Relaxed structures: PtNi2

One point defect at a time was put into PtNi2: Ni vacancy; Pt-on-Ni antisite; Pt vacancy. The perfect cell has 27 atoms. Its lattice was held, and the atoms relaxed.

A neutral Ni vacancy in PtNi2 (Immm), 27-atom cell, spin-polarized, relaxed in PBEsol:
{"group": "Imm2", "cell": {"a": 7.895, "b": 10.685, "c": 7.739}, "sites": [["Ni", "2a", 0, 0, 0.325], ["Ni", "4c", 0.1657, 0.5, 0.1723], ["Ni", "4c", 0.1668, 0.5, 0.8293], ["Ni", "4d", 0, 0.3309, 0.3314], ["Ni", "4d", 0, 0.3312, 0.6693], ["Ni", "8e", 0.1671, 0.1669, 0.1696], ["Ni", "8e", 0.1677, 0.1672, 0.8295], ["Pt", "2a", 0, 0, 0.9909], ["Pt", "4c", 0.1674, 0.5, 0.4993], ["Pt", "4d", 0, 0.3334, 0.0006], ["Pt", "8e", 0.1646, 0.1615, 0.5031]]}

A neutral Pt-on-Ni antisite in PtNi2 (Immm), 27-atom cell, spin-polarized, relaxed in PBEsol:
{"group": "Imm2", "cell": {"a": 7.895, "b": 10.685, "c": 7.739}, "sites": [["Ni", "2a", 0, 0, 0.333], ["Ni", "4c", 0.1651, 0.5, 0.1683], ["Ni", "4c", 0.1673, 0.5, 0.8297], ["Ni", "4d", 0, 0.3349, 0.6716], ["Ni", "4d", 0, 0.3356, 0.327], ["Ni", "8e", 0.1665, 0.1666, 0.1714], ["Ni", "8e", 0.1679, 0.1674, 0.83], ["Pt", "2a", 0, 0, 0.0104], ["Pt", "2a", 0, 0, 0.6725], ["Pt", "4c", 0.1665, 0.5, 0.5002], ["Pt", "4d", 0, 0.3332, 0.999], ["Pt", "8e", 0.1683, 0.172, 0.4967]]}

A neutral Pt vacancy in PtNi2 (Immm), 27-atom cell, spin-polarized, relaxed in PBEsol:
{"group": "Immm", "cell": {"a": 7.739, "b": 7.895, "c": 10.685}, "sites": [["Ni", "4e", 0.1784, 0.5, 0.5], ["Ni", "8m", 0.169, 0.5, 0.1651], ["Ni", "8n", 0.1737, 0.1699, 0.5], ["Ni", "16o", 0.1669, 0.1612, 0.1639], ["Pt", "4g", 0, 0.3232, 0], ["Pt", "4i", 0, 0, 0.3337], ["Pt", "8l", 0, 0.3338, 0.3333]]}
